Relaxed structures: Pb2SSe

The crystal structure of Pb2SSe was changed from Pmmm to R-3m or P4/mmm. The composition was held, and the atoms and the lattice relaxed within each structure's symmetry.

Pb2SSe (Pmmm), relaxed in PBE (Quantum ESPRESSO):
{"group": "Pmmm", "cell": {"a": 4.315, "b": 8.636, "c": 12.255}, "sites": [["Pb", "1b", 0.5, 0, 0], ["Pb", "1d", 0.5, 0, 0.5], ["Pb", "1f", 0.5, 0.5, 0], ["Pb", "1h", 0.5, 0.5, 0.5], ["Pb", "4u", 0, 0.2577, 0.2449], ["S", "2m", 0, 0.2512, 0], ["S", "2t", 0.5, 0.5, 0.2478], ["Se", "2n", 0, 0.2508, 0.5], ["Se", "2s", 0.5, 0, 0.2487]]}
